Crystal record: In6P3Sb2As (P31m)

This crystal was modelled from In2PAs (P3m1; itself made from InP by substitution) by replacing 66.7% of the As by Sb in an ordered pattern.

The geometry is from PBEsol (420 eV cutoff) under symmetry constraints. Values from the machine-learned potential PET-OMAD-S+D3(BJ) follow a separate relaxation.

Computing times, on virtual CPUs of a shared Intel Xeon (Granite Rapids) server
Method | k-points | One run
PBEsol | 4×4×4 | 96 s on 1 CPU
PET-OMAD-S+D3(BJ) | n/a | under 1 s on 1 CPU
One run is the wall time to compute the 12-atom cell from scratch, at fixed geometry with those k-points, plus any analysis of its bands, orbitals and charges, which differs between methods.

The formation energy's elemental references include orthorhombic P.

Property | PBEsol | PET-OMAD-S+D3(BJ)
Formation energy (eV/atom) | −0.115 | −0.056
Volume per atom (Å³) | 28.73 | 27.80
Bulk modulus (GPa) | 54 | 58

It has no band gap in PBEsol.

At 0 K, PBEsol finds no imaginary vibration at the zone centre.

data_In6P3Sb2As
_symmetry_space_group_name_H-M 'P31m'
_symmetry_Int_Tables_number 157
_cell_length_a 7.477
_cell_length_b 7.477
_cell_length_c 7.12
_cell_angle_alpha 90
_cell_angle_beta 90
_cell_angle_gamma 120
loop_
_atom_site_label
_atom_site_fract_x
_atom_site_fract_y
_atom_site_fract_z
P1 0 0.6712 0.3766
Sb1 0.3333 0.6667 0.8715
As1 0 0 0.8717
In1 0.3333 0.6667 0.4768
In2 0 0 0.4979
In3 0 0.6827 0.018